Crystal record: RhIr4Al5 (P4/mmm)

RhIr4Al5 was modelled from RhNi4Al5 (P4/mmm) by replacing Ni by Ir.

How was it computed?
Our DFT code relaxed the cell in r2SCAN, with our DFT code's soft PAW datasets, plane waves to 500 eV, Gaussian smearing of 0.1 eV. A copy was also relaxed with PBEsol (our DFT code) and the machine-learned potential PET-OMat-S.

Computing times, on virtual CPUs of a shared AMD EPYC server
Method | k-points | One run
r2SCAN (our DFT code) | 10×10×2 | 30 s on 1 CPU
PBEsol (our DFT code) | 10×10×2 | 24 s on 1 CPU
LAK (VASP) | 10×10×2 | not given
HSE06 (our DFT code) | 10×10×2 | 41 s on 4 CPUs
PET-OMat-S | n/a | 1.2 s on 1 CPU
PBEsol+DMFT (w2dynamics) | 12×12×2 | not given
One run is the wall time to compute the 10-atom cell from scratch, at fixed geometry with those k-points, plus any analysis of its bands, orbitals and charges, which differs between methods. DMFT's k-points and times are for primitive cells, which can have fewer atoms, and one run covers its bands and all the iterations of its loop.

The resistivity is only the part that phonons cause in a perfect, ordered crystal, by the Boltzmann equation with harmonic phonons and no thermal expansion. In tests, half of 74 compounds measured 1.1 to 2 times r2SCAN's value, or 1.2 to 2.1 times PBEsol's, in part from their defects. A quarter measured more, carbides often several times as much, and a few about a third less than was computed. Spin-orbit coupling is left out, and can matter with Ir: in tests with Ta, W, Re, Ir and Pt, leaving it out put the resistivity 4 to 36% low. The mean over directions is the inverse of the mean conductivity, and is near a polycrystal's value.

What does the calculation predict?
Property | r2SCAN | PBEsol | PET-OMat-S
Formation energy (eV/atom) | −1.066 | −0.963 | −0.982
Volume per atom (Å³) | 13.37 | 13.31 | 13.65
Resistivity from phonons at 300 K (mean over directions), in μΩ cm | 4.22 | 4.29 | n/a
Bulk modulus (GPa) | n/a | 240 | 220

It has no band gap in r2SCAN, and the states at the Fermi level are mainly Ir d and Rh d. It has none in HSE06 either. Dynamical mean-field theory (PBEsol+DMFT in w2dynamics; U = 4.5 eV and J = 0.67 eV on Rh d) describes the paramagnet at 600 K. Such results depend on U and J. The paramagnet is a Fermi liquid. It has a mass enhancement of 1.0 and no large unscreened d moment.

What is known of its stability?
At 0 K, r2SCAN finds no imaginary vibration in a supercell of 500 atoms.

Where are the atoms?
Tetragonal, P4/mmm (No. 123), with a = 2.990 Å, c = 14.956 Å
Al 1d (1/2, 1/2, 1/2), 2h (1/2, 1/2, 0.0978), 2h (1/2, 1/2, 0.2990)
Ir 2g (0, 0, 0.1993), 2g (0, 0, 0.3998)
Rh 1a (0, 0, 0)